Computed properties of PtPb4C4Sn (P3m1)

PtPb4C4Sn was built from GeSi4C4Sn (P3m1; itself made from SiC by substitution) by replacing Si by Ta, then replacing Ge by Pt, then replacing Ta by Pb.

How was it computed?
Structure relaxed by r2SCAN in the program VASP. Relaxed separately: PBEsol (GPAW) and the machine-learned potential PET-OMat-S.

Computing times, on virtual CPUs of a shared server
Method | k-points | One run
r2SCAN (VASP) | 10×10×2 | not given
r2SCAN (GPAW) | 10×10×2 | 7.8 min on 8 CPUs
PBEsol (GPAW) | 10×10×2 | 2.6 min on 2 CPUs
r2SCAN+rVV10 (VASP) | 10×10×2 | not given
PET-OMat-S | n/a | under 1 s on 1 CPU
One run is the wall time to compute the 10-atom cell from scratch, at fixed geometry with those k-points, plus any analysis of its bands, orbitals and charges, which differs between methods.

A machine-learned potential finds that this structure, once disturbed, distorts and gains at least 17 meV per atom. The density of states is a broadened average over interpolated bands, and can be 20% or more from the value at the Fermi level itself. The formation energy's elemental references include diamond-cubic C.

Where are the atoms?
data_PtPb4C4Sn
_symmetry_space_group_name_H-M 'P3m1'
_symmetry_Int_Tables_number 156
_cell_length_a 3.695
_cell_length_b 3.695
_cell_length_c 16.599
_cell_angle_alpha 90
_cell_angle_beta 90
_cell_angle_gamma 120
loop_
_atom_site_label
_atom_site_fract_x
_atom_site_fract_y
_atom_site_fract_z
C1 0 0 0.9566
C2 0.6667 0.3333 0.3291
C3 0.3333 0.6667 0.1418
C4 0.3333 0.6667 0.7705
Pb1 0 0 0.8178
Pb2 0.3333 0.6667 0.0046
Pb3 0.6667 0.3333 0.1912
Pb4 0.3333 0.6667 0.6312
Pt1 0 0 0.5333
Sn1 0 0 0.3737

What is known of its stability?
At 0 K, PET-OMat-S finds it unstable, with imaginary vibration in a supercell of 40 atoms (down to 36i cm⁻¹). In r2SCAN it is unstable against its elements.

What does the calculation predict?
Property | r2SCAN | PBEsol | PET-OMat-S
Formation energy (eV/atom) | 1.072 | 1.136 | 1.111
Volume per atom (Å³) | 19.63 | 19.11 | 20.20
Bulk modulus (GPa) | n/a | n/a | 79
Density of states at E_F (states/eV per atom) | 0.46 | 0.43 | n/a

It has no band gap in r2SCAN.